Relaxed structures: TaSi3C2Ge2

In TaSi3C2Ge2, one Si atom in 9 (site 1 of 3) was replaced by Al or Sb. All runs used one cell of 24 atoms, in which the atoms and the lattice relaxed.

Al substituting for Si (site 1 of 3) in TaSi3C2Ge2 (Cm), 1 in 9, relaxed in PBEsol (VASP):
24
Lattice="4.8952 -4.5731 -0.2185 -4.8952 -4.5731 0.2185 1.138 0 -7.6059" pbc="T T T"
Ge 1.2 -4.573 -6.19
Ge 1.173 -7.595 -6.149
Ge 1.173 -1.551 -6.149
Si 3.443 -4.573 -5.24
Si -1.452 -6.096 -5.024
Si -1.452 -3.05 -5.024
C -1.001 -7.621 -4.077
C -1.095 -4.573 -4.102
C -1.001 -1.525 -4.077
Si 0.786 -7.62 -3.509
Al 0.799 -4.573 -3.543
Si 0.786 -1.526 -3.509
C 1.334 -6.16 -2.598
C 1.334 -2.986 -2.598
Si 3.192 -6.102 -2.485
Si 3.192 -3.044 -2.485
C -3.592 -4.573 -2.437
Si -1.69 -4.573 -2.284
Ta 4.825 -4.573 -0.993
Ta -0.034 -6.112 -0.806
Ta -0.034 -3.034 -0.806
Ge 2.184 -4.573 -0.144
Ge -2.709 -6.066 0.091
Ge -2.709 -3.081 0.091

Sb substituting for Si (site 1 of 3) in TaSi3C2Ge2 (Cm), 1 in 9, relaxed in PBEsol (VASP):
24
Lattice="4.9169 -4.532 -0.3946 -4.9169 -4.532 0.3946 1.3885 0 -8.0032" pbc="T T T"
Ge -1.211 -5.905 -7.655
Ge -1.211 -3.158 -7.655
Ge 1.951 -4.532 -6.8
Ge 1.178 -7.733 -6.578
Ge 1.178 -1.331 -6.578
Si 4.062 -4.532 -5.667
Si -1.525 -6.047 -5.168
Si -1.525 -3.017 -5.168
C 3.951 -6.071 -4.558
C 3.951 -2.993 -4.558
C -1.095 -4.532 -4.185
Sb 1.025 -4.532 -4.203
Si 0.653 -7.536 -3.21
Si 0.653 -1.528 -3.21
Si 3.281 -6.15 -2.758
Si 3.281 -2.914 -2.758
C 1.425 -5.992 -2.677
C 1.425 -3.072 -2.677
C -3.428 -4.532 -2.389
Si -1.538 -4.532 -2.338
Ta 4.954 -4.532 -1.358
Ta 0.002 -6.146 -0.851
Ta 0.002 -2.918 -0.851
Ge 2.248 -4.532 -0.78
